Relaxed structures: RhPCl2

Sheets with different numbers of (0001) layers were taken from layered RhPCl2, stacked as in the bulk. Indices refer to the conventional cell of the ordered crystal (P3m1). Each sheet stands free in vacuum, and its atoms and in-plane lattice relaxed.

RhPCl2 (P3m1), relaxed in rVV10 (Quantum ESPRESSO):
{"group": "P3m1", "cell": {"a": 3.523, "c": 7.592}, "sites": [["Cl", "1b", "1/3", "2/3", 0.4036], ["Cl", "1c", "2/3", "1/3", 0.7789], ["P", "1b", "1/3", "2/3", 0.1338], ["Rh", "1a", 0, 0, 0.9948]]}

RhPCl2 (P3m1), relaxed in r2SCAN+rVV10 (our DFT code):
{"group": "P3m1", "cell": {"a": 3.456, "c": 7.614}, "sites": [["Cl", "1b", "1/3", "2/3", 0.3978], ["Cl", "1c", "2/3", "1/3", 0.7838], ["P", "1b", "1/3", "2/3", 0.1334], ["Rh", "1a", 0, 0, 0.9961]]}

RhPCl2 (P3m1), relaxed in vdW-DF2 (SIESTA):
{"group": "P3m1", "cell": {"a": 3.623, "c": 7.798}, "sites": [["Cl", "1b", "1/3", "2/3", 0.4012], ["Cl", "1c", "2/3", "1/3", 0.7825], ["P", "1b", "1/3", "2/3", 0.1321], ["Rh", "1a", 0, 0, 0.9953]]}

A sheet of RhPCl2 (P3m1), 1 layer, relaxed in HSE06+D3 (VASP):
4
Lattice="3.4715 0 0 -1.7358 3.0064 0 0 0 17.7349" pbc="T T F"
Cl 1.736 1.002 6.56
P 1.736 1.002 8.566
Rh 0 0 9.603
Cl 0 2.004 11.148

A sheet of RhPCl2 (P3m1), 1 layer, relaxed in rVV10 (Quantum ESPRESSO):
4
Lattice="3.5297 0 0 -1.7649 3.0568 0 0 0 17.7349" pbc="T T F"
Cl 1.765 1.019 6.497
P 1.765 1.019 8.555
Rh 0 0 9.601
Cl 0 2.038 11.225

A sheet of RhPCl2 (P3m1), 1 layer, relaxed in r2SCAN+D3(BJ) (our DFT code):
4
Lattice="3.4659 0 0 -1.733 3.0016 0 0 0 17.7349" pbc="T T F"
Cl 1.733 1.001 6.536
P 1.733 1.001 8.558
Rh 0 0 9.593
Cl 0 2.001 11.191

A sheet of RhPCl2 (P3m1), 1 layer, relaxed in r2SCAN+rVV10 (our DFT code):
4
Lattice="3.4646 0 0 -1.7323 3.0004 0 0 0 17.7349" pbc="T T F"
Cl 1.732 1 6.534
P 1.732 1 8.558
Rh 0 0 9.594
Cl 0 2 11.192

A sheet of RhPCl2 (P3m1), 1 layer, relaxed in vdW-DF2 (SIESTA):
4
Lattice="3.6262 0 0 -1.8131 3.1404 0 0 0 17.7349" pbc="T T F"
Cl 1.813 1.047 6.447
P 1.813 1.047 8.555
Rh 0 0 9.615
Cl 0 2.094 11.261

A sheet of RhPCl2 (P3m1), 2 layers, relaxed in HSE06+D3 (VASP):
8
Lattice="3.4711 0 0 -1.7356 3.0061 0 0 0 25.3311" pbc="T T F"
Cl 1.736 1.002 6.477
P 1.736 1.002 8.483
Rh 0 0 9.519
Cl 0 2.004 11.06
Cl 1.736 1.002 14.242
P 1.736 1.002 16.247
Rh 0 0 17.283
Cl 0 2.004 18.828

A sheet of RhPCl2 (P3m1), 2 layers, relaxed in rVV10 (Quantum ESPRESSO):
8
Lattice="3.5297 0 0 -1.7649 3.0568 0 0 0 25.3311" pbc="T T F"
Cl 1.765 1.019 6.5
P 1.765 1.019 8.558
Rh 0 0 9.605
Cl 0 2.038 11.228
Cl 1.765 1.019 14.089
P 1.765 1.019 16.147
Rh 0 0 17.194
Cl 0 2.038 18.817

A sheet of RhPCl2 (P3m1), 2 layers, relaxed in r2SCAN+D3(BJ) (our DFT code):
8
Lattice="3.4648 0 0 -1.7324 3.0006 0 0 0 25.3311" pbc="T T F"
Cl 1.732 1 6.525
P 1.732 1 8.547
Rh 0 0 9.582
Cl 0 2 11.178
Cl 1.732 1 14.143
P 1.732 1 16.165
Rh 0 0 17.2
Cl 0 2 18.799

A sheet of RhPCl2 (P3m1), 2 layers, relaxed in r2SCAN+rVV10 (our DFT code):
8
Lattice="3.4641 0 0 -1.732 3 0 0 0 25.3311" pbc="T T F"
Cl 1.732 1 6.525
P 1.732 1 8.549
Rh 0 0 9.584
Cl 0 2 11.183
Cl 1.732 1 14.139
P 1.732 1 16.163
Rh 0 0 17.199
Cl 0 2 18.797

A sheet of RhPCl2 (P3m1), 2 layers, relaxed in vdW-DF2 (SIESTA):
8
Lattice="3.6286 0 0 -1.8143 3.1424 0 0 0 25.3311" pbc="T T F"
Cl 1.814 1.047 6.362
P 1.814 1.047 8.47
Rh 0 0 9.529
Cl 0 2.095 11.173
Cl 1.814 1.047 14.129
P 1.814 1.047 16.237
Rh 0 0 17.297
Cl 0 2.095 18.941

A sheet of RhPCl2 (P3m1), 3 layers, relaxed in HSE06+D3 (VASP):
12
Lattice="3.472 0 0 -1.736 3.0069 0 0 0 32.9272" pbc="T T F"
Cl 1.736 1.002 6.475
P 1.736 1.002 8.481
Rh 0 0 9.516
Cl 0 2.005 11.055
Cl 1.736 1.002 14.16
P 1.736 1.002 16.164
Rh 0 0 17.199
Cl 0 2.005 18.736
Cl 1.736 1.002 21.843
P 1.736 1.002 23.847
Rh 0 0 24.883
Cl 0 2.005 26.427

A sheet of RhPCl2 (P3m1), 3 layers, relaxed in rVV10 (Quantum ESPRESSO):
12
Lattice="3.5294 0 0 -1.7647 3.0566 0 0 0 32.9272" pbc="T T F"
Cl 1.765 1.019 6.502
P 1.765 1.019 8.56
Rh 0 0 9.607
Cl 0 2.038 11.23
Cl 1.765 1.019 14.092
P 1.765 1.019 16.151
Rh 0 0 17.198
Cl 0 2.038 18.821
Cl 1.765 1.019 21.683
P 1.765 1.019 23.742
Rh 0 0 24.788
Cl 0 2.038 26.412

A sheet of RhPCl2 (P3m1), 3 layers, relaxed in r2SCAN+D3(BJ) (our DFT code):
12
Lattice="3.4647 0 0 -1.7324 3.0006 0 0 0 32.9272" pbc="T T F"
Cl 1.732 1 6.522
P 1.732 1 8.545
Rh 0 0 9.579
Cl 0 2 11.176
Cl 1.732 1 14.133
P 1.732 1 16.155
Rh 0 0 17.189
Cl 0 2 18.785
Cl 1.732 1 21.742
P 1.732 1 23.764
Rh 0 0 24.798
Cl 0 2 26.397

A sheet of RhPCl2 (P3m1), 3 layers, relaxed in r2SCAN+rVV10 (our DFT code):
12
Lattice="3.464 0 0 -1.732 3 0 0 0 32.9272" pbc="T T F"
Cl 1.732 1 6.524
P 1.732 1 8.548
Rh 0 0 9.583
Cl 0 2 11.182
Cl 1.732 1 14.13
P 1.732 1 16.154
Rh 0 0 17.189
Cl 0 2 18.788
Cl 1.732 1 21.736
P 1.732 1 23.76
Rh 0 0 24.796
Cl 0 2 26.395

A sheet of RhPCl2 (P3m1), 3 layers, relaxed in vdW-DF2 (SIESTA):
12
Lattice="3.6284 0 0 -1.8142 3.1423 0 0 0 32.9272" pbc="T T F"
Cl 1.814 1.047 6.255
P 1.814 1.047 8.363
Rh 0 0 9.422
Cl 0 2.095 11.068
Cl 1.814 1.047 14.045
P 1.814 1.047 16.153
Rh 0 0 17.213
Cl 0 2.095 18.859
Cl 1.814 1.047 21.83
P 1.814 1.047 23.938
Rh 0 0 24.998
Cl 0 2.095 26.642
